Relaxed structures: FeAlGe

The crystal structure of FeAlGe was changed from P4/nmm to Pnma, P42/mmc or I4mm. The composition was held, and the atoms and the lattice relaxed within each structure's symmetry.

FeAlGe (P4/nmm), relaxed in r2SCAN (our DFT code):
{"group": "P4/nmm", "origin": 2, "cell": {"a": 3.941, "c": 5.443}, "sites": [["Al", "2c", 0.25, 0.25, 0.7274], ["Fe", "2a", 0.25, 0.75, 0], ["Ge", "2c", 0.25, 0.25, 0.2592]]}

FeAlGe (P4/nmm), relaxed in vdW-DF3-opt1 (Quantum ESPRESSO):
{"group": "P4/nmm", "origin": 2, "cell": {"a": 3.932, "c": 5.451}, "sites": [["Al", "2c", 0.25, 0.25, 0.725], ["Fe", "2a", 0.25, 0.75, 0], ["Ge", "2c", 0.25, 0.25, 0.2597]]}

FeAlGe (P4/nmm), relaxed in HSE06 (our DFT code):
{"group": "P4/nmm", "origin": 2, "cell": {"a": 3.938, "c": 5.402}, "sites": [["Al", "2c", 0.25, 0.25, 0.73], ["Fe", "2a", 0.25, 0.75, 0], ["Ge", "2c", 0.25, 0.25, 0.2569]]}

FeAlGe (P4/nmm), relaxed in LDA (CP2K):
{"group": "P4/nmm", "origin": 2, "cell": {"a": 3.877, "c": 5.401}, "sites": [["Al", "2c", 0.25, 0.25, 0.7247], ["Fe", "2a", 0.25, 0.75, 0], ["Ge", "2c", 0.25, 0.25, 0.2598]]}

FeAlGe (Pnma), spin-polarized, relaxed in PBEsol (our DFT code):
{"group": "Pnma", "cell": {"a": 6.228, "b": 3.162, "c": 7.876}, "sites": [["Al", "4c", 0.1245, 0.25, 0.4115], ["Fe", "4c", 0.1229, 0.25, 0.753], ["Ge", "4c", 0.1329, 0.25, 0.0953]]}

FeAlGe (P42/mmc), relaxed in PBEsol (our DFT code):
{"group": "P4_2/mmc", "cell": {"a": 4.009, "c": 5.354}, "sites": [["Al", "2c", 0, 0.5, 0], ["Fe", "2e", 0, 0, 0.25], ["Ge", "2d", 0, 0.5, 0.5]]}

FeAlGe (P42/mmc), relaxed in vdW-DF3-opt1 (Quantum ESPRESSO):
{"group": "P4_2/mmc", "cell": {"a": 4.014, "c": 5.367}, "sites": [["Al", "2c", 0, 0.5, 0], ["Fe", "2e", 0, 0, 0.25], ["Ge", "2d", 0, 0.5, 0.5]]}

FeAlGe (I4mm), spin-polarized, relaxed in HSE06 (our DFT code):
{"group": "I4mm", "cell": {"a": 3.155, "c": 7.851}, "sites": [["Al", "2a", 0, 0, 0.664], ["Fe", "2a", 0, 0, 0.9999], ["Ge", "2a", 0, 0, 0.3474]]}
